Relaxed structures: Ni2MnIn

One point defect at a time was put into Ni2MnIn: Mn vacancy; In vacancy. The perfect cell has 32 atoms. Its lattice was held, and the atoms relaxed.

A neutral Mn vacancy in Ni2MnIn (Fm-3m), 32-atom cell, spin-polarized, relaxed in PBEsol:
{"group": "Fm-3m", "cell": {"a": 11.914}, "sites": [["In", "8c", 0.25, 0.25, 0.25], ["In", "24e", 0, 0, 0.2542], ["Mn", "4a", 0, 0, 0], ["Mn", "24d", 0, 0.25, 0.25], ["Ni", "32f", 0.1241, 0.1241, 0.1241], ["Ni", "32f", 0.1271, 0.1271, 0.3729]]}

A neutral In vacancy in Ni2MnIn (Fm-3m), 32-atom cell, spin-polarized, relaxed in PBEsol:
{"group": "Fm-3m", "cell": {"a": 11.914}, "sites": [["In", "4b", 0, 0, 0.5], ["In", "24d", 0, 0.25, 0.25], ["Mn", "8c", 0.25, 0.25, 0.25], ["Mn", "24e", 0, 0, 0.249], ["Ni", "32f", 0.1136, 0.1136, 0.1136], ["Ni", "32f", 0.1244, 0.1244, 0.3756]]}
